Relaxed structures: NaAlSe2

In NaAlSe2, a fraction x of the Al atoms was replaced by Ga. Every composition used one cell of 8 atoms with 2 of these sites, and the atoms and the lattice relaxed.

NaAlSe2 (I4/mcm), relaxed in r2SCAN (our DFT code):
{"group": "I4/mcm", "cell": {"a": 7.638, "c": 6.338}, "sites": [["Al", "4b", 0, 0.5, 0.25], ["Na", "4a", 0, 0, 0.25], ["Se", "8h", 0.1681, 0.3319, 0.5]]}

NaAlSe2 (I4/mcm), relaxed in r2SCAN+SOC (our DFT code):
{"group": "I4/mcm", "cell": {"a": 7.638, "c": 6.339}, "sites": [["Al", "4b", 0, 0.5, 0.25], ["Na", "4a", 0, 0, 0.25], ["Se", "8h", 0.1681, 0.3319, 0.5]]}

NaAlSe2 (I4/mcm), relaxed in TM (VASP):
{"group": "I4/mcm", "cell": {"a": 7.492, "c": 6.308}, "sites": [["Al", "4b", 0, 0.5, 0.25], ["Na", "4a", 0, 0, 0.25], ["Se", "8h", 0.1721, 0.3279, 0.5]]}

NaAlSe2 (I4/mcm), relaxed in WC (SIESTA):
{"group": "I4/mcm", "cell": {"a": 7.554, "c": 6.36}, "sites": [["Al", "4b", 0, 0.5, 0.25], ["Na", "4a", 0, 0, 0.25], ["Se", "8h", 0.173, 0.327, 0.5]]}

Na2AlGaSe4 (I-42m), relaxed in PBEsol (our DFT code):
{"group": "I-42m", "cell": {"a": 7.529, "c": 6.318}, "sites": [["Al", "2a", 0, 0, 0], ["Ga", "2b", 0, 0, 0.5], ["Na", "4c", 0, 0.5, 0], ["Se", "8i", 0.1729, 0.1729, 0.2485]]}

Na2AlGaSe4 (I-42m), relaxed in r2SCAN+SOC (our DFT code):
{"group": "I-42m", "cell": {"a": 7.628, "c": 6.363}, "sites": [["Al", "2a", 0, 0, 0], ["Ga", "2b", 0, 0, 0.5], ["Na", "4c", 0, 0.5, 0], ["Se", "8i", 0.1693, 0.1693, 0.248]]}

Na2AlGaSe4 (I-42m), relaxed in TM (VASP):
{"group": "I-42m", "cell": {"a": 7.475, "c": 6.321}, "sites": [["Al", "2a", 0, 0, 0], ["Ga", "2b", 0, 0, 0.5], ["Na", "4c", 0, 0.5, 0], ["Se", "8i", 0.1736, 0.1736, 0.2477]]}

Na2AlGaSe4 (I-42m), relaxed in WC (SIESTA):
{"group": "I-42m", "cell": {"a": 7.558, "c": 6.377}, "sites": [["Al", "2a", 0, 0, 0], ["Ga", "2b", 0, 0, 0.5], ["Na", "4c", 0, 0.5, 0], ["Se", "8i", 0.174, 0.174, 0.2478]]}

NaGaSe2 (I4/mcm), relaxed in r2SCAN (our DFT code):
{"group": "I4/mcm", "cell": {"a": 7.618, "c": 6.39}, "sites": [["Ga", "4b", 0, 0.5, 0.25], ["Na", "4a", 0, 0, 0.25], ["Se", "8h", 0.1702, 0.3298, 0.5]]}

NaGaSe2 (I4/mcm), relaxed in TM (VASP):
{"group": "I4/mcm", "cell": {"a": 7.474, "c": 6.35}, "sites": [["Ga", "4b", 0, 0.5, 0.25], ["Na", "4a", 0, 0, 0.25], ["Se", "8h", 0.1747, 0.3253, 0.5]]}

NaGaSe2 (I4/mcm), relaxed in WC (SIESTA):
{"group": "I4/mcm", "cell": {"a": 7.559, "c": 6.399}, "sites": [["Ga", "4b", 0, 0.5, 0.25], ["Na", "4a", 0, 0, 0.25], ["Se", "8h", 0.175, 0.325, 0.5]]}
